Relaxed structures: Bi2FeAlO6

Biaxial strain was applied to Bi2FeAlO6 in the (0001) plane. Positive strain is tensile. The atoms and the rest of the lattice relaxed, so that the only stress is the imposed one.

Bi2FeAlO6 (R3), spin-polarized, not the ground state, relaxed in PBEsol (GPAW):
{"group": "R3", "cell": {"a": 5.486, "c": 13.59}, "sites": [["Al", "3a", 0, 0, 0.2171], ["Bi", "3a", 0, 0, 0.4967], ["Bi", "3a", 0, 0, 0.9927], ["Fe", "3a", 0, 0, 0.7232], ["O", "9b", 0.1044, 0.339, 0.2851], ["O", "9b", 0.1156, 0.7581, 0.7896]]}

Bi2FeAlO6 (R3), -2% biaxial strain in the (0001) plane, spin-polarized, not the ground state, relaxed in PBEsol (GPAW):
{"group": "R3", "cell": {"a": 5.378, "c": 13.79}, "sites": [["Al", "3a", 0, 0, 0.7838], ["Bi", "3a", 0, 0, 0.0073], ["Bi", "3a", 0, 0, 0.5038], ["Fe", "3a", 0, 0, 0.2787], ["O", "9b", 0.0051, 0.4397, 0.0481], ["O", "9b", 0.0222, 0.5719, 0.5428]]}

Bi2FeAlO6 (R3), -1% biaxial strain in the (0001) plane, spin-polarized, not the ground state, relaxed in PBEsol (GPAW):
{"group": "R3", "cell": {"a": 5.433, "c": 13.685}, "sites": [["Al", "3a", 0, 0, 0.7833], ["Bi", "3a", 0, 0, 0.0073], ["Bi", "3a", 0, 0, 0.5036], ["Fe", "3a", 0, 0, 0.2777], ["O", "9b", 0.0054, 0.4386, 0.0481], ["O", "9b", 0.0232, 0.5737, 0.5432]]}

Bi2FeAlO6 (R3), +1% biaxial strain in the (0001) plane, spin-polarized, not the ground state, relaxed in PBEsol (GPAW):
{"group": "R3", "cell": {"a": 5.543, "c": 13.498}, "sites": [["Al", "3a", 0, 0, 0.2176], ["Bi", "3a", 0, 0, 0.4971], ["Bi", "3a", 0, 0, 0.9928], ["Fe", "3a", 0, 0, 0.7242], ["O", "9b", 0.1038, 0.3393, 0.2849], ["O", "9b", 0.1153, 0.757, 0.7891]]}

Bi2FeAlO6 (R3), +2% biaxial strain in the (0001) plane, spin-polarized, not the ground state, relaxed in PBEsol (GPAW):
{"group": "R3", "cell": {"a": 5.598, "c": 13.419}, "sites": [["Al", "3a", 0, 0, 0.218], ["Bi", "3a", 0, 0, 0.4977], ["Bi", "3a", 0, 0, 0.9931], ["Fe", "3a", 0, 0, 0.7252], ["O", "9b", 0.1036, 0.3396, 0.2847], ["O", "9b", 0.1155, 0.7564, 0.7886]]}

Bi2FeAlO6 (R3), +2% biaxial strain in the (0001) plane, other dimensions held, spin-polarized, not the ground state, relaxed in PBEsol (GPAW):
{"group": "R3", "cell": {"a": 5.598, "c": 13.591}, "sites": [["Al", "3a", 0, 0, 0.2177], ["Bi", "3a", 0, 0, 0.4998], ["Bi", "3a", 0, 0, 0.9949], ["Fe", "3a", 0, 0, 0.7252], ["O", "9b", 0.1052, 0.3395, 0.2839], ["O", "9b", 0.1176, 0.7589, 0.7882]]}
